Relaxed structures: Fe5NiO8

In Fe5NiO8, every Fe atom was replaced by Mn or Cu. Each began in the structure of Fe5NiO8, and the atoms and the lattice relaxed within its symmetry.

Fe5NiO8 (R-3m), spin-polarized, not the ground state, unstable to distortion according to a learned potential, relaxed in PBEsol (SIESTA):
{"group": "R-3m", "cell": {"a": 5.871, "c": 14.454}, "sites": [["Fe", "6c", 0, 0, 0.1249], ["Fe", "9e", 0, 0.5, 0], ["Ni", "3b", 0, 0, 0.5], ["O", "6c", 0, 0, 0.2555], ["O", "18h", 0.0176, 0.5088, 0.2531]]}

Mn5NiO8 (R-3m), spin-polarized, not the ground state, unstable to distortion according to a learned potential, relaxed in PBEsol (SIESTA) (doubtful: the cells may be in different spin or electronic states, so their differences needn't come from the stated change):
{"group": "R-3m", "cell": {"a": 5.763, "c": 14.728}, "sites": [["Mn", "6c", 0, 0, 0.1275], ["Mn", "9e", 0, 0.5, 0], ["Ni", "3b", 0, 0, 0.5], ["O", "6c", 0, 0, 0.2618], ["O", "18h", 0.0272, 0.5136, 0.2595]]}

Cu5NiO8 (R-3m), spin-polarized, relaxed in PBEsol (SIESTA) (doubtful):
{"group": "R-3m", "cell": {"a": 5.767, "c": 14.35}, "sites": [["Cu", "6c", 0, 0, 0.1312], ["Cu", "9e", 0, 0.5, 0], ["Ni", "3b", 0, 0, 0.5], ["O", "6c", 0, 0, 0.2655], ["O", "18h", 0.0316, 0.5158, 0.246]]}
